Relaxed structures: BaMgGa

In BaMgGa, one Ga atom in 8 was replaced by Si, Cd or Sn. All runs used one cell of 24 atoms, in which the atoms and the lattice relaxed.

BaMgGa (P4/nmm), relaxed in optPBE-vdW (VASP):
{"group": "P4/nmm", "origin": 2, "cell": {"a": 4.78, "c": 8.11}, "sites": [["Ba", "2c", 0.25, 0.25, 0.3379], ["Ga", "2c", 0.25, 0.25, 0.7971], ["Mg", "2a", 0.25, 0.75, 0]]}

Si substituting for Ga in BaMgGa (P4/nmm), 1 in 8, relaxed in r2SCAN (VASP):
{"group": "I4mm", "cell": {"a": 9.51, "c": 16.053}, "sites": [["Ba", "2a", 0, 0, 0.17], ["Ba", "2a", 0, 0, 0.6704], ["Ba", "4b", 0, 0.5, 0.1668], ["Ba", "8c", 0.2458, 0.2458, 0.3324], ["Ga", "2a", 0, 0, 0.8985], ["Ga", "4b", 0, 0.5, 0.4007], ["Ga", "8c", 0.2495, 0.2495, 0.0998], ["Mg", "8d", 0, 0.2463, 0.4995], ["Mg", "8d", 0, 0.2475, 0.9993], ["Si", "2a", 0, 0, 0.402]]}

Si substituting for Ga in BaMgGa (P4/nmm), 1 in 8, relaxed in PBEsol (VASP):
{"group": "I4mm", "cell": {"a": 9.391, "c": 15.818}, "sites": [["Ba", "2a", 0, 0, 0.173], ["Ba", "2a", 0, 0, 0.6722], ["Ba", "4b", 0, 0.5, 0.1693], ["Ba", "8c", 0.2457, 0.2457, 0.3302], ["Ga", "2a", 0, 0, 0.8955], ["Ga", "4b", 0, 0.5, 0.3984], ["Ga", "8c", 0.2492, 0.2492, 0.1023], ["Mg", "8d", 0, 0.2466, 0.4994], ["Mg", "8d", 0, 0.2475, 0.9992], ["Si", "2a", 0, 0, 0.3999]]}

Si substituting for Ga in BaMgGa (P4/nmm), 1 in 8, relaxed in optPBE-vdW (VASP):
{"group": "I4mm", "cell": {"a": 9.532, "c": 16.138}, "sites": [["Ba", "2a", 0, 0, 0.1714], ["Ba", "2a", 0, 0, 0.6711], ["Ba", "4b", 0, 0.5, 0.1677], ["Ba", "8c", 0.2457, 0.2457, 0.3316], ["Ga", "2a", 0, 0, 0.8958], ["Ga", "4b", 0, 0.5, 0.3986], ["Ga", "8c", 0.2494, 0.2494, 0.102], ["Mg", "8d", 0, 0.2463, 0.4993], ["Mg", "8d", 0, 0.2473, 0.9991], ["Si", "2a", 0, 0, 0.401]]}

Cd substituting for Ga in BaMgGa (P4/nmm), 1 in 8, relaxed in r2SCAN (VASP):
{"group": "I4mm", "cell": {"a": 9.578, "c": 16.222}, "sites": [["Ba", "2a", 0, 0, 0.1623], ["Ba", "2a", 0, 0, 0.6609], ["Ba", "4b", 0, 0.5, 0.1712], ["Ba", "8c", 0.2445, 0.2445, 0.8309], ["Cd", "2a", 0, 0, 0.4052], ["Ga", "2a", 0, 0, 0.9052], ["Ga", "4b", 0, 0.5, 0.3959], ["Ga", "8c", 0.2491, 0.2491, 0.5989], ["Mg", "8d", 0, 0.2537, 0.0009], ["Mg", "8d", 0, 0.2655, 0.5024]]}

Cd substituting for Ga in BaMgGa (P4/nmm), 1 in 8, relaxed in PBEsol (VASP):
{"group": "I4mm", "cell": {"a": 9.444, "c": 16.011}, "sites": [["Ba", "2a", 0, 0, 0.1651], ["Ba", "2a", 0, 0, 0.6647], ["Ba", "4b", 0, 0.5, 0.1726], ["Ba", "8c", 0.2449, 0.2449, 0.8285], ["Cd", "2a", 0, 0, 0.4012], ["Ga", "2a", 0, 0, 0.902], ["Ga", "4b", 0, 0.5, 0.3944], ["Ga", "8c", 0.2492, 0.2492, 0.6017], ["Mg", "8d", 0, 0.2527, 0.0008], ["Mg", "8d", 0, 0.2623, 0.5023]]}

Cd substituting for Ga in BaMgGa (P4/nmm), 1 in 8, relaxed in optPBE-vdW (VASP):
{"group": "I4mm", "cell": {"a": 9.592, "c": 16.335}, "sites": [["Ba", "2a", 0, 0, 0.164], ["Ba", "2a", 0, 0, 0.6624], ["Ba", "4b", 0, 0.5, 0.1717], ["Ba", "8c", 0.2446, 0.2446, 0.8299], ["Cd", "2a", 0, 0, 0.4012], ["Ga", "2a", 0, 0, 0.9027], ["Ga", "4b", 0, 0.5, 0.3941], ["Ga", "8c", 0.2493, 0.2493, 0.6014], ["Mg", "8d", 0, 0.253, 0.0009], ["Mg", "8d", 0, 0.2642, 0.5023]]}

Sn substituting for Ga in BaMgGa (P4/nmm), 1 in 8, relaxed in r2SCAN (VASP):
{"group": "I4mm", "cell": {"a": 9.591, "c": 16.141}, "sites": [["Ba", "2a", 0, 0, 0.1669], ["Ba", "2a", 0, 0, 0.6642], ["Ba", "4b", 0, 0.5, 0.1687], ["Ba", "8c", 0.2478, 0.2478, 0.8321], ["Ga", "2a", 0, 0, 0.9014], ["Ga", "4b", 0, 0.5, 0.3999], ["Ga", "8c", 0.2497, 0.2497, 0.0999], ["Mg", "8d", 0, 0.25, 0.0003], ["Mg", "8d", 0, 0.2564, 0.501], ["Sn", "2a", 0, 0, 0.3969]]}

Sn substituting for Ga in BaMgGa (P4/nmm), 1 in 8, relaxed in PBEsol (VASP):
{"group": "I4mm", "cell": {"a": 9.473, "c": 15.916}, "sites": [["Ba", "2a", 0, 0, 0.1687], ["Ba", "2a", 0, 0, 0.6665], ["Ba", "4b", 0, 0.5, 0.1707], ["Ba", "8c", 0.2477, 0.2477, 0.8301], ["Ga", "2a", 0, 0, 0.8982], ["Ga", "4b", 0, 0.5, 0.3976], ["Ga", "8c", 0.2494, 0.2494, 0.1024], ["Mg", "8d", 0, 0.2496, 0], ["Mg", "8d", 0, 0.2562, 0.5012], ["Sn", "2a", 0, 0, 0.3953]]}

Sn substituting for Ga in BaMgGa (P4/nmm), 1 in 8, relaxed in optPBE-vdW (VASP):
{"group": "I4mm", "cell": {"a": 9.617, "c": 16.227}, "sites": [["Ba", "2a", 0, 0, 0.1679], ["Ba", "2a", 0, 0, 0.665], ["Ba", "4b", 0, 0.5, 0.1694], ["Ba", "8c", 0.2476, 0.2476, 0.8314], ["Ga", "2a", 0, 0, 0.8988], ["Ga", "4b", 0, 0.5, 0.3976], ["Ga", "8c", 0.2496, 0.2496, 0.1022], ["Mg", "8d", 0, 0.2497, 0.0001], ["Mg", "8d", 0, 0.2567, 0.501], ["Sn", "2a", 0, 0, 0.3957]]}
